Relaxed structures: Pt2Ge

In Pt2Ge, one Pt atom in 18 (10-fold site) was replaced by Cd or Sb. All runs used one cell of 27 atoms, in which the atoms and the lattice relaxed.

Pt2Ge (P31m), relaxed in BEEF-vdW (VASP):
{"group": "P31m", "cell": {"a": 6.818, "c": 3.591}, "sites": [["Ge", "1a", 0, 0, 0.9997], ["Ge", "2b", "1/3", "2/3", 0.5016], ["Pt", "3c", 0, 0.3832, 0.9995], ["Pt", "3c", 0, 0.7215, 0.4995]]}

Cd substituting for Pt (10-fold site) in Pt2Ge (P31m), 1 in 18, relaxed in r2SCAN (our DFT code):
27
Lattice="-3.4825 5.8716 3.5505 -3.4825 -5.8716 3.5505 6.902 0 3.4884" pbc="T T T"
Ge 0.119 0 0.101
Pt 2.524 0 3.305
Pt -1.244 -2.105 3.449
Ge 0.021 0 3.387
Pt -1.244 2.105 3.449
Pt 1.112 -1.758 5.073
Pt 4.759 0 5.063
Pt 1.112 1.758 5.073
Pt -2.499 -4.007 5.176
Pt -2.11 0 5.176
Pt -2.499 4.007 5.176
Ge -3.602 -1.884 5.618
Ge -3.602 1.884 5.618
Ge 3.477 -1.999 5.671
Ge 3.477 1.999 5.671
Ge -0.139 -3.738 5.758
Ge -0.139 3.738 5.758
Ge 0.1 0 6.755
Pt 2.112 -3.747 6.959
Pt -1.374 -2.01 6.999
Pt 2.542 0 6.977
Pt -1.374 2.01 6.999
Pt 2.112 3.747 6.959
Pt -4.34 0 7.175
Pt 0.898 -1.652 8.716
Pt 0.898 1.652 8.716
Cd -2.011 0 8.771

Cd substituting for Pt (10-fold site) in Pt2Ge (P31m), 1 in 18, relaxed in PBEsol (our DFT code):
27
Lattice="-3.4795 5.9233 3.3702 -3.4795 -5.9233 3.3702 6.94 0 3.3544" pbc="T T T"
Ge 0.096 0 0.209
Pt 2.573 0 3.177
Ge -0.034 0 3.317
Pt -1.353 -2.144 3.361
Pt -1.353 2.144 3.361
Pt 1.093 -1.707 4.933
Pt 4.834 0 4.924
Pt 1.093 1.707 4.933
Pt -2.556 -4.07 5.076
Ge -0.117 -3.817 5.069
Ge 3.509 -2.054 5.065
Ge -3.552 -1.884 5.066
Pt -2.03 0 5.106
Ge -3.552 1.884 5.066
Ge 3.509 2.054 5.065
Ge -0.117 3.817 5.069
Pt -2.556 4.07 5.076
Ge 0.149 0 6.577
Pt 2.098 -3.709 6.697
Pt 2.637 0 6.696
Pt 2.098 3.709 6.697
Pt -1.239 -2.131 6.754
Pt -1.239 2.131 6.754
Pt -4.288 0 6.917
Cd -1.933 0 8.442
Pt 0.976 -1.599 8.485
Pt 0.976 1.599 8.485

Cd substituting for Pt (10-fold site) in Pt2Ge (P31m), 1 in 18, relaxed in BEEF-vdW (VASP):
27
Lattice="-3.5376 6.0132 3.4615 -3.5376 -6.0132 3.4615 7.0509 0 3.44" pbc="T T T"
Ge 0.109 0 0.224
Pt 2.632 0 3.238
Ge -0.047 0 3.396
Pt -1.402 -2.184 3.455
Pt -1.402 2.184 3.455
Pt 4.926 0 5.037
Pt 1.103 -1.705 5.055
Pt 1.103 1.705 5.055
Pt -2.623 -4.135 5.219
Ge -0.137 -3.857 5.19
Ge 3.563 -2.087 5.187
Ge -3.61 -1.897 5.205
Ge -3.61 1.897 5.205
Ge 3.563 2.087 5.187
Ge -0.137 3.857 5.19
Pt -2.623 4.135 5.219
Pt -2.029 0 5.261
Ge 0.173 0 6.763
Pt 2.106 -3.741 6.87
Pt -1.255 -2.186 6.939
Pt 2.708 0 6.881
Pt -1.255 2.186 6.939
Pt 2.106 3.741 6.87
Pt -4.338 0 7.111
Pt 0.982 -1.606 8.722
Cd -1.942 0 8.669
Pt 0.982 1.606 8.722

Cd substituting for Pt (10-fold site) in Pt2Ge (P31m), 1 in 18, relaxed in HSE06 (our DFT code):
27
Lattice="-3.4433 5.8917 3.4416 -3.4433 -5.8917 3.4416 6.8736 0 3.4298" pbc="T T T"
Ge 0.115 0 0.183
Pt 2.595 0 3.27
Pt -1.369 -2.159 3.439
Ge -0.037 0 3.394
Pt -1.369 2.159 3.439
Pt 4.853 0 5.049
Ge 3.469 -2.025 5.145
Pt 1.051 -1.659 5.065
Pt 1.051 1.659 5.065
Ge 3.469 2.025 5.145
Pt -2.544 -4.094 5.195
Ge -0.123 -3.784 5.157
Ge -3.488 -1.878 5.16
Pt -1.947 0 5.225
Ge -3.488 1.878 5.16
Ge -0.123 3.784 5.157
Pt -2.544 4.094 5.195
Pt 2.064 -3.678 6.836
Ge 0.161 0 6.759
Pt 2.064 3.678 6.836
Pt -1.266 -2.15 6.916
Pt 2.653 0 6.854
Pt -1.266 2.15 6.916
Pt -4.217 0 7.043
Cd -1.89 0 8.627
Pt 0.969 -1.592 8.656
Pt 0.969 1.592 8.656

Sb substituting for Pt (10-fold site) in Pt2Ge (P31m), 1 in 18, relaxed in r2SCAN (our DFT code):
27
Lattice="-3.6394 5.2862 3.1193 -3.6394 -5.2862 3.1193 8.4305 0 4.266" pbc="T T T"
Pt 0.904 -1.425 2.142
Pt 0.904 1.425 2.142
Pt -1.626 -1.88 3.48
Pt -1.626 1.88 3.48
Pt 3.531 0 3.588
Ge 0.06 0 4.065
Pt 1.718 -1.705 4.933
Pt 1.718 1.705 4.933
Ge -3.601 -1.617 5.009
Ge -3.601 1.617 5.009
Ge -0.33 -3.201 5.154
Ge -0.33 3.201 5.154
Ge 4.759 -1.591 5.272
Ge 4.759 1.591 5.272
Pt -1.77 0 5.741
Pt 6.659 0 5.763
Ge -7.093 0 6.268
Pt 3.3 -3.329 6.807
Pt -4.449 0 6.804
Ge 1.794 0 6.829
Pt 3.3 3.329 6.807
Pt 0.047 -1.792 7.145
Pt 0.047 1.792 7.145
Pt 4.243 0 7.215
Sb -1.463 0 8.471
Pt 2.424 -1.563 8.843
Pt 2.424 1.563 8.843

Sb substituting for Pt (10-fold site) in Pt2Ge (P31m), 1 in 18, relaxed in PBEsol (our DFT code):
27
Lattice="-3.6186 5.2792 3.1061 -3.6186 -5.2792 3.1061 8.3371 0 4.1952" pbc="T T T"
Pt 0.883 -1.412 2.129
Pt 0.883 1.412 2.129
Pt -1.664 -1.864 3.439
Pt -1.664 1.864 3.439
Pt 3.416 0 3.524
Ge 0.065 0 4.058
Pt 1.726 -1.748 4.876
Pt 1.726 1.748 4.876
Ge -3.602 -1.64 5.03
Ge -3.602 1.64 5.03
Ge -0.339 -3.179 5.101
Ge -0.339 3.179 5.101
Ge 4.654 -1.582 5.184
Ge 4.654 1.582 5.184
Pt -1.779 0 5.681
Pt 6.569 0 5.656
Ge -7.054 0 6.219
Pt 3.271 -3.288 6.748
Ge 1.829 0 6.721
Pt 3.271 3.288 6.748
Pt -4.452 0 6.774
Pt 0.023 -1.723 7.062
Pt 0.023 1.723 7.062
Pt 4.257 0 7.211
Sb -1.503 0 8.441
Pt 2.35 -1.56 8.743
Pt 2.35 1.56 8.743

Sb substituting for Pt (10-fold site) in Pt2Ge (P31m), 1 in 18, relaxed in BEEF-vdW (VASP):
27
Lattice="-3.7045 5.3601 3.1887 -3.7045 -5.3601 3.1887 8.5039 0 4.2705" pbc="T T T"
Pt 0.902 -1.445 2.172
Pt 0.902 1.445 2.172
Pt -1.687 -1.905 3.533
Pt -1.687 1.905 3.533
Pt 3.514 0 3.607
Ge 0.025 0 4.123
Pt 1.71 -1.742 4.998
Pt 1.71 1.742 4.998
Ge -3.679 -1.647 5.112
Ge -3.679 1.647 5.112
Ge -0.351 -3.253 5.213
Ge -0.351 3.253 5.213
Ge 4.767 -1.614 5.312
Ge 4.767 1.614 5.312
Pt -1.834 0 5.828
Pt 6.693 0 5.784
Ge -7.225 0 6.405
Pt 3.338 -3.341 6.903
Pt -4.561 0 6.919
Ge 1.777 0 6.905
Pt 3.338 3.341 6.903
Pt -0.011 -1.802 7.238
Pt -0.011 1.802 7.238
Pt 4.27 0 7.313
Sb -1.53 0 8.639
Pt 2.384 -1.569 8.955
Pt 2.384 1.569 8.955

Sb substituting for Pt (10-fold site) in Pt2Ge (P31m), 1 in 18, relaxed in HSE06 (our DFT code):
27
Lattice="-3.6456 5.2684 3.1364 -3.6456 -5.2684 3.1364 8.3567 0 4.1864" pbc="T T T"
Pt 0.888 -1.422 2.136
Pt 0.888 1.422 2.136
Pt -1.658 -1.871 3.475
Pt 3.472 0 3.531
Pt -1.658 1.871 3.475
Ge 0.026 0 4.051
Pt 1.681 -1.7 4.912
Pt 1.681 1.7 4.912
Ge -3.618 -1.618 5.022
Ge -3.618 1.618 5.022
Ge -0.351 -3.191 5.123
Ge -0.351 3.191 5.123
Ge 4.689 -1.591 5.208
Ge 4.689 1.591 5.208
Pt -1.803 0 5.725
Pt 6.575 0 5.678
Ge -7.116 0 6.308
Pt 3.26 -3.287 6.781
Pt -4.498 0 6.79
Ge 1.722 0 6.792
Pt 3.26 3.287 6.781
Pt -0.02 -1.772 7.114
Pt -0.02 1.772 7.114
Pt 4.169 0 7.158
Sb -1.514 0 8.484
Pt 2.338 -1.539 8.801
Pt 2.338 1.539 8.801
